Crystal record: Sn7Si4C3 (R3m)

This crystal was derived from Ge7Si4C3 (R3m; itself made from Ge by substitution) by replacing Ge by Sn.

Method
r2SCAN: meta-GGA DFT (VASP), gave the structure
PBEsol: plane-wave DFT (VASP), relaxed for itself
PET-OMat-S: machine-learned potential, relaxed for itself

Computing times, on virtual CPUs of a shared Intel Xeon server
Method | k-points | One run
r2SCAN (VASP) | 9×9×9 | 4.9 min on 16 CPUs
PBEsol (VASP) | 9×9×9 | 2.5 min on 16 CPUs
PET-OMat-S | n/a | under 1 s on 1 CPU
One run is the wall time to compute the 14-atom cell from scratch, at fixed geometry with those k-points, plus any analysis of its bands, orbitals and charges, which differs between methods.

An atom moved by 1.3 Å as the cell relaxed, so its bonds may not be those that it was built with. The cell's proportions changed by 32% as it relaxed. A machine-learned potential finds that this structure, once disturbed, distorts and gains at least 68 meV per atom. The formation energy's elemental references include diamond-cubic C. The density of states is a broadened average over interpolated bands, and can be 20% or more from the value at the Fermi level itself.

Structure
data_Sn7Si4C3
_symmetry_space_group_name_H-M 'R3m'
_symmetry_Int_Tables_number 160
_cell_length_a 3.59
_cell_length_b 3.59
_cell_length_c 83.096
_cell_angle_alpha 90
_cell_angle_beta 90
_cell_angle_gamma 120
loop_
_atom_site_label
_atom_site_fract_x
_atom_site_fract_y
_atom_site_fract_z
C1 0 0 0.6653
C2 0 0 0.5555
C3 0 0 0.2574
Si1 0 0 0.6876
Si2 0 0 0.1113
Si3 0 0 0.2799
Si4 0 0 0.958
Sn1 0 0 0.9893
Sn2 0 0 0.3744
Sn3 0 0 0.4232
Sn4 0 0 0.1438
Sn5 0 0 0.8435
Sn6 0 0 0.8793
Sn7 0 0 0.5814

Stability
At 0 K, PET-OMat-S finds a vibration that is very soft or unstable. In r2SCAN it is unstable against its elements.

Properties
Formation energy (eV/atom): r2SCAN gives 0.540, PBEsol gives 0.490, PET-OMat-S gives 0.485
Volume per atom (Å³): r2SCAN gives 22.09, PBEsol gives 21.26, PET-OMat-S gives 22.28
Density of states within 0.4 eV of E_F (states/eV per atom): r2SCAN gives 0.28, PBEsol gives 0.30

It has no band gap in r2SCAN, and the states at the Fermi level are mainly Sn p and Si p.